Relaxed structures: Zn4Se3Te

In Zn4Se3Te, one Te atom in 4 was replaced by Cl, Br or Sb. All runs used one cell of 32 atoms, in which the atoms and the lattice relaxed.

Zn4Se3Te (Pmm2), relaxed in r2SCAN+D3(BJ):
{"group": "Pmm2", "cell": {"a": 4.109, "b": 8.204, "c": 5.599}, "sites": [["Se", "1a", 0, 0, 0.257], ["Se", "2h", 0.5, 0.2464, 0.7357], ["Te", "1b", 0, 0.5, 0.2921], ["Zn", "1c", 0.5, 0, 0.0013], ["Zn", "1d", 0.5, 0.5, 0.9889], ["Zn", "2g", 0, 0.2469, 0.9946]]}

Zn4Se3Te (Pmm2), relaxed in rVV10:
{"group": "Pmm2", "cell": {"a": 4.193, "b": 8.371, "c": 5.56}, "sites": [["Se", "1a", 0, 0, 0.2674], ["Se", "2h", 0.5, 0.246, 0.7264], ["Te", "1b", 0, 0.5, 0.2995], ["Zn", "1c", 0.5, 0, 0.0022], ["Zn", "1d", 0.5, 0.5, 0.9882], ["Zn", "2g", 0, 0.2464, 0.9949]]}

Zn4Se3Te (Pmm2), relaxed in r2SCAN+D4:
{"group": "Pmm2", "cell": {"a": 4.115, "b": 8.214, "c": 5.697}, "sites": [["Se", "1a", 0, 0, 0.2515], ["Se", "2h", 0.5, 0.2472, 0.74], ["Te", "1b", 0, 0.5, 0.2887], ["Zn", "1c", 0.5, 0, 0.9998], ["Zn", "1d", 0.5, 0.5, 0.9904], ["Zn", "2g", 0, 0.2473, 0.9948]]}

Cl substituting for Te in Zn4Se3Te (Pmm2), 1 in 4, relaxed in r2SCAN+D3(BJ):
{"group": "Fmm2", "cell": {"a": 16.677, "b": 16.926, "c": 10.542}, "sites": [["Cl", "4a", 0, 0, 0.3457], ["Se", "8b", 0.25, 0.25, 0.3878], ["Se", "8c", 0, 0.2459, 0.3859], ["Se", "16e", 0.1237, 0.1263, 0.6204], ["Se", "16e", 0.1262, 0.1287, 0.1154], ["Te", "4a", 0, 0, 0.9045], ["Te", "8d", 0.2439, 0, 0.4003], ["Zn", "8c", 0, 0.1278, 0.7561], ["Zn", "8c", 0, 0.1364, 0.2331], ["Zn", "8d", 0.1259, 0, 0.748], ["Zn", "8d", 0.1323, 0, 0.2237], ["Zn", "16e", 0.1261, 0.2482, 0.7553], ["Zn", "16e", 0.2484, 0.1284, 0.754]]}

Cl substituting for Te in Zn4Se3Te (Pmm2), 1 in 4, relaxed in rVV10:
{"group": "Fmm2", "cell": {"a": 17.081, "b": 17.223, "c": 10.52}, "sites": [["Cl", "4a", 0, 0, 0.3547], ["Se", "8b", 0.25, 0.25, 0.3926], ["Se", "8c", 0, 0.2465, 0.3905], ["Se", "16e", 0.1243, 0.1272, 0.6144], ["Se", "16e", 0.1253, 0.1277, 0.1125], ["Te", "4a", 0, 0, 0.9045], ["Te", "8d", 0.2449, 0, 0.4038], ["Zn", "8c", 0, 0.1279, 0.7521], ["Zn", "8c", 0, 0.1371, 0.2339], ["Zn", "8d", 0.1258, 0, 0.7454], ["Zn", "8d", 0.1316, 0, 0.2279], ["Zn", "16e", 0.1262, 0.2481, 0.7568], ["Zn", "16e", 0.2482, 0.1285, 0.7535]]}

Cl substituting for Te in Zn4Se3Te (Pmm2), 1 in 4, relaxed in r2SCAN+D4:
{"group": "Fmm2", "cell": {"a": 16.673, "b": 16.925, "c": 10.771}, "sites": [["Cl", "4a", 0, 0, 0.3415], ["Se", "8b", 0.25, 0.25, 0.3854], ["Se", "8c", 0, 0.2452, 0.3826], ["Se", "16e", 0.1238, 0.126, 0.6238], ["Se", "16e", 0.1266, 0.1287, 0.1167], ["Te", "4a", 0, 0, 0.9035], ["Te", "8d", 0.2429, 0, 0.3984], ["Zn", "8c", 0, 0.1277, 0.7573], ["Zn", "8c", 0, 0.1365, 0.2309], ["Zn", "8d", 0.1261, 0, 0.7502], ["Zn", "8d", 0.1325, 0, 0.223], ["Zn", "16e", 0.1263, 0.2483, 0.7548], ["Zn", "16e", 0.2486, 0.1282, 0.7545]]}

Br substituting for Te in Zn4Se3Te (Pmm2), 1 in 4, relaxed in r2SCAN+D3(BJ):
{"group": "Fmm2", "cell": {"a": 16.756, "b": 16.936, "c": 10.49}, "sites": [["Br", "4a", 0, 0, 0.3654], ["Se", "8b", 0.25, 0.25, 0.3873], ["Se", "8c", 0, 0.2473, 0.3854], ["Se", "16e", 0.124, 0.1266, 0.6189], ["Se", "16e", 0.1258, 0.1286, 0.1153], ["Te", "4a", 0, 0, 0.9033], ["Te", "8d", 0.2458, 0, 0.3998], ["Zn", "8c", 0, 0.1275, 0.7539], ["Zn", "8c", 0, 0.1368, 0.2335], ["Zn", "8d", 0.1254, 0, 0.7465], ["Zn", "8d", 0.1333, 0, 0.2245], ["Zn", "16e", 0.1261, 0.2481, 0.7553], ["Zn", "16e", 0.2483, 0.1285, 0.7528]]}

Br substituting for Te in Zn4Se3Te (Pmm2), 1 in 4, relaxed in rVV10:
{"group": "Fmm2", "cell": {"a": 17.163, "b": 17.205, "c": 10.507}, "sites": [["Br", "4a", 0, 0, 0.3736], ["Se", "8b", 0.25, 0.25, 0.3919], ["Se", "8c", 0, 0.2477, 0.3897], ["Se", "16e", 0.1245, 0.1273, 0.6135], ["Se", "16e", 0.1251, 0.1277, 0.1123], ["Te", "4a", 0, 0, 0.9036], ["Te", "8d", 0.2466, 0, 0.4031], ["Zn", "8c", 0, 0.1277, 0.7502], ["Zn", "8c", 0, 0.1375, 0.2335], ["Zn", "8d", 0.1253, 0, 0.7448], ["Zn", "8d", 0.1329, 0, 0.2283], ["Zn", "16e", 0.1262, 0.2481, 0.7569], ["Zn", "16e", 0.2481, 0.1287, 0.7521]]}

Br substituting for Te in Zn4Se3Te (Pmm2), 1 in 4, relaxed in r2SCAN+D4:
{"group": "Fmm2", "cell": {"a": 16.718, "b": 16.945, "c": 10.745}, "sites": [["Br", "4a", 0, 0, 0.3619], ["Se", "8b", 0.25, 0.25, 0.3846], ["Se", "8c", 0, 0.2468, 0.3821], ["Se", "16e", 0.124, 0.1263, 0.6221], ["Se", "16e", 0.1261, 0.1285, 0.117], ["Te", "4a", 0, 0, 0.9019], ["Te", "8d", 0.2451, 0, 0.3979], ["Zn", "8c", 0, 0.1273, 0.755], ["Zn", "8c", 0, 0.1368, 0.2326], ["Zn", "8d", 0.1256, 0, 0.748], ["Zn", "8d", 0.1335, 0, 0.2241], ["Zn", "16e", 0.1262, 0.2482, 0.7543], ["Zn", "16e", 0.2485, 0.1283, 0.7536]]}

Sb substituting for Te in Zn4Se3Te (Pmm2), 1 in 4, spin-polarized, relaxed in r2SCAN+D3(BJ):
{"group": "Fmm2", "cell": {"a": 16.181, "b": 16.438, "c": 11.319}, "sites": [["Sb", "4a", 0, 0, 0.4099], ["Se", "8b", 0.25, 0.25, 0.3769], ["Se", "8c", 0, 0.249, 0.8786], ["Se", "16e", 0.1242, 0.1279, 0.1161], ["Se", "16e", 0.1251, 0.1263, 0.6188], ["Te", "4a", 0, 0, 0.8962], ["Te", "8d", 0.2438, 0, 0.3934], ["Zn", "8c", 0, 0.1216, 0.2577], ["Zn", "8c", 0, 0.1264, 0.7493], ["Zn", "8d", 0.1178, 0, 0.2365], ["Zn", "8d", 0.1264, 0, 0.7429], ["Zn", "16e", 0.124, 0.2494, 0.2496], ["Zn", "16e", 0.2485, 0.1268, 0.2463]]}

Sb substituting for Te in Zn4Se3Te (Pmm2), 1 in 4, spin-polarized, relaxed in rVV10:
{"group": "Fmm2", "cell": {"a": 16.553, "b": 16.758, "c": 11.216}, "sites": [["Sb", "4a", 0, 0, 0.4155], ["Se", "8b", 0.25, 0.25, 0.3815], ["Se", "8c", 0, 0.2491, 0.8833], ["Se", "16e", 0.1248, 0.1266, 0.6135], ["Se", "16e", 0.1249, 0.1276, 0.1114], ["Te", "4a", 0, 0, 0.8998], ["Te", "8d", 0.2457, 0, 0.3976], ["Zn", "8c", 0, 0.121, 0.2584], ["Zn", "8c", 0, 0.1268, 0.749], ["Zn", "8d", 0.1176, 0, 0.2393], ["Zn", "8d", 0.126, 0, 0.742], ["Zn", "16e", 0.1239, 0.2489, 0.2496], ["Zn", "16e", 0.2489, 0.1267, 0.246]]}

Sb substituting for Te in Zn4Se3Te (Pmm2), 1 in 4, spin-polarized, relaxed in r2SCAN+D4:
{"group": "Fmm2", "cell": {"a": 16.201, "b": 16.459, "c": 11.517}, "sites": [["Sb", "4a", 0, 0, 0.4079], ["Se", "8b", 0.25, 0.25, 0.3741], ["Se", "8c", 0, 0.2489, 0.876], ["Se", "16e", 0.1241, 0.1276, 0.1183], ["Se", "16e", 0.1251, 0.1259, 0.621], ["Te", "4a", 0, 0, 0.8945], ["Te", "8d", 0.2436, 0, 0.3916], ["Zn", "8c", 0, 0.1215, 0.2579], ["Zn", "8c", 0, 0.1262, 0.7493], ["Zn", "8d", 0.1178, 0, 0.2371], ["Zn", "8d", 0.1264, 0, 0.7437], ["Zn", "16e", 0.1239, 0.2495, 0.249], ["Zn", "16e", 0.2485, 0.1265, 0.2462]]}
